Relaxed structures: TiAlAs

Films of TiAlAs with (010) faces were cut to different thicknesses. Each has the bulk's composition, and bare surfaces. Indices refer to the conventional cell of the ordered crystal (Fdd2). The in-plane lattice was held at the bulk's, and all atoms relaxed.

The (010) surface of TiAlAs (Fdd2), 4.4 Å film, relaxed in PBE (GPAW):
6
Lattice="4.9623 0.0004 0 -2.39 4.3488 0 0 0 15.2217" pbc="T T F"
As 1.892 1.705 6.235
Al 4.34 0.547 6.585
Ti -0.536 3.185 6.77
Ti 1.945 3.185 8.451
Al 1.859 0.546 8.637
As -0.589 1.705 8.987

The (010) surface of TiAlAs (Fdd2), 6.7 Å film, relaxed in PBE (GPAW):
9
Lattice="4.9623 0.0004 0 -2.39 4.3488 0 0 0 17.4434" pbc="T T F"
As 1.921 2.031 6.246
Al 4.22 0.346 6.511
Ti -0.594 3.11 6.572
Al 1.928 0.327 8.722
As -0.504 1.766 8.722
Ti 2.056 3.187 8.722
Ti 3.237 1.197 10.871
Al 0.626 2.659 10.933
As -1.959 3.861 11.198

The (010) surface of TiAlAs (Fdd2), 8.9 Å film, relaxed in PBE (GPAW):
12
Lattice="4.9623 0.0004 0 -2.39 4.3488 0 0 0 19.6652" pbc="T T F"
As 1.904 2.031 6.27
Ti -0.603 3.091 6.542
Al 4.313 0.348 6.571
Al 1.875 0.395 8.574
As -0.544 1.813 8.756
Ti 1.966 3.197 8.762
Ti 3.161 1.022 10.903
As -1.739 3.987 10.91
Al 0.68 2.569 11.091
Ti 0.592 0.916 13.124
Al 3.118 2.522 13.094
As 0.709 4.205 13.395

The (010) surface of TiAlAs (Fdd2), 11.1 Å film, relaxed in PBE (GPAW):
15
Lattice="4.9623 0.0004 0 -2.39 4.3488 0 0 0 21.8869" pbc="T T F"
As 1.891 1.971 6.276
Al 4.27 0.359 6.538
Ti -0.625 3.128 6.554
Al 1.884 0.379 8.642
As -0.561 1.788 8.736
Ti 1.999 3.216 8.725
Ti 3.147 1.074 10.943
Al 0.675 2.536 10.943
As -1.749 3.97 10.943
Ti 0.717 1.048 13.162
Al 3.147 2.515 13.245
As 0.735 3.98 13.15
Al 4.314 0.434 15.349
Ti -0.47 3.39 15.333
As 1.756 1.742 15.611
